Relaxed structures: ZnS

In ZnS, one Zn atom in 16 (site 2 of 2) was replaced by C, V or Rh. All runs used one cell of 32 atoms, in which the atoms and the lattice relaxed.

ZnS (P63mc), relaxed in revPBE0:
{"group": "P6_3mc", "cell": {"a": 3.856, "c": 12.611}, "sites": [["S", "2a", 0, 0, 0.3126], ["S", "2b", "1/3", "2/3", 0.5623], ["Zn", "2a", 0, 0, 0.0001], ["Zn", "2b", "1/3", "2/3", 0.75]]}

C substituting for Zn (site 2 of 2) in ZnS (P63mc), 1 in 16, relaxed in r2SCAN:
{"group": "P3m1", "cell": {"a": 7.6, "c": 12.357}, "sites": [["C", "1a", 0, 0, 0.2498], ["S", "1a", 0, 0, 0.4212], ["S", "1b", "1/3", "2/3", 0.1867], ["S", "1b", "1/3", "2/3", 0.689], ["S", "1c", "2/3", "1/3", 0.94], ["S", "3d", 0.0013, 0.5006, 0.438], ["S", "3d", 0.1661, 0.3321, 0.9385], ["S", "3d", 0.3227, 0.1614, 0.1931], ["S", "3d", 0.3318, 0.1659, 0.6848], ["Zn", "1b", "1/3", "2/3", 0.5015], ["Zn", "1b", "1/3", "2/3", 0.999], ["Zn", "1c", "2/3", "1/3", 0.7494], ["Zn", "3d", 0.0001, 0.5001, 0.2497], ["Zn", "3d", 0.166, 0.332, 0.7502], ["Zn", "3d", 0.3309, 0.1654, 0.4958], ["Zn", "3d", 0.3315, 0.1658, 0.0042]]}

C substituting for Zn (site 2 of 2) in ZnS (P63mc), 1 in 16, relaxed in PBEsol:
{"group": "P3m1", "cell": {"a": 7.549, "c": 12.262}, "sites": [["C", "1a", 0, 0, 0.249], ["S", "1a", 0, 0, 0.4186], ["S", "1b", "1/3", "2/3", 0.1865], ["S", "1b", "1/3", "2/3", 0.6893], ["S", "1c", "2/3", "1/3", 0.9406], ["S", "3d", 0.0014, 0.5007, 0.4379], ["S", "3d", 0.1659, 0.3318, 0.9388], ["S", "3d", 0.3188, 0.1594, 0.1945], ["S", "3d", 0.3317, 0.1658, 0.6845], ["Zn", "1b", "1/3", "2/3", 0.5015], ["Zn", "1b", "1/3", "2/3", 0.9988], ["Zn", "1c", "2/3", "1/3", 0.7494], ["Zn", "3d", 0.1659, 0.3317, 0.7502], ["Zn", "3d", 0.3298, 0.1649, 0.4952], ["Zn", "3d", 0.3314, 0.1657, 0.0051], ["Zn", "3d", 0.5003, 0.0005, 0.2493]]}

C substituting for Zn (site 2 of 2) in ZnS (P63mc), 1 in 16, relaxed in revPBE0:
{"group": "P3m1", "cell": {"a": 7.698, "c": 12.477}, "sites": [["C", "1a", 0, 0, 0.2508], ["S", "1a", 0, 0, 0.4189], ["S", "1b", "1/3", "2/3", 0.1868], ["S", "1b", "1/3", "2/3", 0.6894], ["S", "1c", "2/3", "1/3", 0.9403], ["S", "3d", 0.0017, 0.5008, 0.4381], ["S", "3d", 0.166, 0.332, 0.9388], ["S", "3d", 0.3226, 0.1613, 0.1939], ["S", "3d", 0.3316, 0.1658, 0.6846], ["Zn", "1b", "1/3", "2/3", 0.5016], ["Zn", "1b", "1/3", "2/3", 0.9988], ["Zn", "1c", "2/3", "1/3", 0.7493], ["Zn", "3d", 0.0002, 0.5001, 0.2494], ["Zn", "3d", 0.1659, 0.3318, 0.7502], ["Zn", "3d", 0.3314, 0.1657, 0.0045], ["Zn", "3d", 0.3319, 0.1659, 0.495]]}

C substituting for Zn (site 2 of 2) in ZnS (P63mc), 1 in 16, relaxed in HSE06:
{"group": "P3m1", "cell": {"a": 7.653, "c": 12.407}, "sites": [["C", "1a", 0, 0, 0.2502], ["S", "1a", 0, 0, 0.4182], ["S", "1b", "1/3", "2/3", 0.1867], ["S", "1b", "1/3", "2/3", 0.6895], ["S", "1c", "2/3", "1/3", 0.9405], ["S", "3d", 0.0017, 0.5008, 0.4381], ["S", "3d", 0.166, 0.3319, 0.9389], ["S", "3d", 0.3213, 0.1607, 0.1943], ["S", "3d", 0.3315, 0.1658, 0.6845], ["Zn", "1b", "1/3", "2/3", 0.5016], ["Zn", "1b", "1/3", "2/3", 0.9987], ["Zn", "1c", "2/3", "1/3", 0.7493], ["Zn", "3d", 0.0001, 0.5, 0.2494], ["Zn", "3d", 0.1659, 0.3318, 0.7502], ["Zn", "3d", 0.3313, 0.1657, 0.4949], ["Zn", "3d", 0.3313, 0.1657, 0.0048]]}

V substituting for Zn (site 2 of 2) in ZnS (P63mc), 1 in 16, spin-polarized, relaxed in r2SCAN:
{"group": "P3m1", "cell": {"a": 7.643, "c": 12.464}, "sites": [["S", "1a", 0, 0, 0.4371], ["S", "1b", "1/3", "2/3", 0.1878], ["S", "1b", "1/3", "2/3", 0.6881], ["S", "1c", "2/3", "1/3", 0.9359], ["S", "3d", 0, 0.5, 0.4386], ["S", "3d", 0.1666, 0.3332, 0.9383], ["S", "3d", 0.3328, 0.1664, 0.6877], ["S", "3d", 0.3412, 0.1706, 0.1869], ["V", "1a", 0, 0, 0.2442], ["Zn", "1b", "1/3", "2/3", 0.0004], ["Zn", "1b", "1/3", "2/3", 0.5006], ["Zn", "1c", "2/3", "1/3", 0.7483], ["Zn", "3d", 0.0013, 0.5007, 0.2513], ["Zn", "3d", 0.1667, 0.3334, 0.7503], ["Zn", "3d", 0.3322, 0.1661, 0.5002], ["Zn", "3d", 0.3355, 0.1678, 0.9993]]}

V substituting for Zn (site 2 of 2) in ZnS (P63mc), 1 in 16, spin-polarized, relaxed in PBEsol:
{"group": "P3m1", "cell": {"a": 7.586, "c": 12.384}, "sites": [["S", "1a", 0, 0, 0.4353], ["S", "1b", "1/3", "2/3", 0.1875], ["S", "1b", "1/3", "2/3", 0.688], ["S", "1c", "2/3", "1/3", 0.9368], ["S", "3d", 0.1666, 0.3333, 0.9382], ["S", "3d", 0.3328, 0.1664, 0.6875], ["S", "3d", 0.3377, 0.1688, 0.1874], ["S", "3d", 0.5, 0, 0.4384], ["V", "1a", 0, 0, 0.2445], ["Zn", "1b", "1/3", "2/3", 0.0003], ["Zn", "1b", "1/3", "2/3", 0.5006], ["Zn", "1c", "2/3", "1/3", 0.749], ["Zn", "3d", 0.0012, 0.5006, 0.2512], ["Zn", "3d", 0.1667, 0.3334, 0.7503], ["Zn", "3d", 0.3321, 0.166, 0.5001], ["Zn", "3d", 0.3344, 0.1672, 0.9996]]}

Rh substituting for Zn (site 2 of 2) in ZnS (P63mc), 1 in 16, spin-polarized, relaxed in r2SCAN:
{"group": "P3m1", "cell": {"a": 7.626, "c": 12.487}, "sites": [["Rh", "1a", 0, 0, 0.2499], ["S", "1a", 0, 0, 0.4413], ["S", "1b", "1/3", "2/3", 0.1876], ["S", "1b", "1/3", "2/3", 0.687], ["S", "1c", "2/3", "1/3", 0.9366], ["S", "3d", 0.1668, 0.3336, 0.9376], ["S", "3d", 0.3335, 0.1667, 0.6878], ["S", "3d", 0.3384, 0.1692, 0.1856], ["S", "3d", 0.5001, 0.0002, 0.4375], ["Zn", "1b", "1/3", "2/3", 0.0006], ["Zn", "1b", "1/3", "2/3", 0.4999], ["Zn", "1c", "2/3", "1/3", 0.7498], ["Zn", "3d", 0.0001, 0.5001, 0.2502], ["Zn", "3d", 0.1669, 0.3337, 0.7502], ["Zn", "3d", 0.3338, 0.1669, 0.9991], ["Zn", "3d", 0.3342, 0.1671, 0.5009]]}

Rh substituting for Zn (site 2 of 2) in ZnS (P63mc), 1 in 16, spin-polarized, relaxed in PBEsol (doubtful):
{"group": "P3m1", "cell": {"a": 7.564, "c": 12.391}, "sites": [["Rh", "1a", 0, 0, 0.2439], ["S", "1a", 0, 0, 0.4339], ["S", "1b", "1/3", "2/3", 0.1877], ["S", "1b", "1/3", "2/3", 0.6878], ["S", "1c", "2/3", "1/3", 0.9363], ["S", "3d", 0.1665, 0.3331, 0.9384], ["S", "3d", 0.3325, 0.1663, 0.6872], ["S", "3d", 0.3347, 0.1673, 0.1876], ["S", "3d", 0.5001, 0.0002, 0.4382], ["Zn", "1b", "1/3", "2/3", 0.0006], ["Zn", "1b", "1/3", "2/3", 0.5005], ["Zn", "1c", "2/3", "1/3", 0.7487], ["Zn", "3d", 0.0002, 0.5001, 0.2512], ["Zn", "3d", 0.1667, 0.3334, 0.7507], ["Zn", "3d", 0.331, 0.1655, 0.4999], ["Zn", "3d", 0.3345, 0.1672, 0.0003]]}

Rh substituting for Zn (site 2 of 2) in ZnS (P63mc), 1 in 16, spin-polarized, relaxed in revPBE0:
{"group": "P3m1", "cell": {"a": 7.725, "c": 12.632}, "sites": [["Rh", "1a", 0, 0, 0.2496], ["S", "1a", 0, 0, 0.4412], ["S", "1b", "1/3", "2/3", 0.1877], ["S", "1b", "1/3", "2/3", 0.6873], ["S", "1c", "2/3", "1/3", 0.9367], ["S", "3d", 0.1668, 0.3336, 0.9377], ["S", "3d", 0.3335, 0.1667, 0.6879], ["S", "3d", 0.3385, 0.1693, 0.1858], ["S", "3d", 0.5001, 0.0001, 0.4378], ["Zn", "1b", "1/3", "2/3", 0.0002], ["Zn", "1b", "1/3", "2/3", 0.4999], ["Zn", "1c", "2/3", "1/3", 0.7498], ["Zn", "3d", 0.0003, 0.5002, 0.2503], ["Zn", "3d", 0.1668, 0.3336, 0.7501], ["Zn", "3d", 0.3339, 0.167, 0.9988], ["Zn", "3d", 0.3343, 0.1671, 0.5008]]}

Rh substituting for Zn (site 2 of 2) in ZnS (P63mc), 1 in 16, spin-polarized, relaxed in HSE06:
{"group": "P3m1", "cell": {"a": 7.682, "c": 12.562}, "sites": [["Rh", "1a", 0, 0, 0.2493], ["S", "1a", 0, 0, 0.4408], ["S", "1b", "1/3", "2/3", 0.1877], ["S", "1b", "1/3", "2/3", 0.6873], ["S", "1c", "2/3", "1/3", 0.9368], ["S", "3d", 0.1668, 0.3336, 0.9377], ["S", "3d", 0.3334, 0.1667, 0.6879], ["S", "3d", 0.3383, 0.1691, 0.1859], ["S", "3d", 0.5001, 0.0001, 0.4378], ["Zn", "1b", "1/3", "2/3", 0.0003], ["Zn", "1b", "1/3", "2/3", 0.4999], ["Zn", "1c", "2/3", "1/3", 0.7497], ["Zn", "3d", 0.0003, 0.5002, 0.2504], ["Zn", "3d", 0.1668, 0.3336, 0.7501], ["Zn", "3d", 0.3339, 0.1669, 0.9989], ["Zn", "3d", 0.334, 0.167, 0.5007]]}
